Relaxed structures: HfZrMo4N6

In HfZrMo4N6, every Hf atom was replaced by Ti or Ru. Each began in the structure of HfZrMo4N6, and the atoms and the lattice relaxed within its symmetry.

RuZrMo4N6 (P3m1), held on the lattice of HfZrMo4N6, relaxed in PBE (VASP):
{"group": "P3m1", "cell": {"a": 2.928, "c": 17.343}, "sites": [["Mo", "1a", 0, 0, 0.006], ["Mo", "1a", 0, 0, 0.1715], ["Mo", "1a", 0, 0, 0.337], ["Mo", "1a", 0, 0, 0.661], ["N", "1b", "1/3", "2/3", 0.2513], ["N", "1b", "1/3", "2/3", 0.5722], ["N", "1b", "1/3", "2/3", 0.926], ["N", "1c", "2/3", "1/3", 0.0891], ["N", "1c", "2/3", "1/3", 0.4103], ["N", "1c", "2/3", "1/3", 0.7387], ["Ru", "1a", 0, 0, 0.5032], ["Zr", "1a", 0, 0, 0.8336]]}
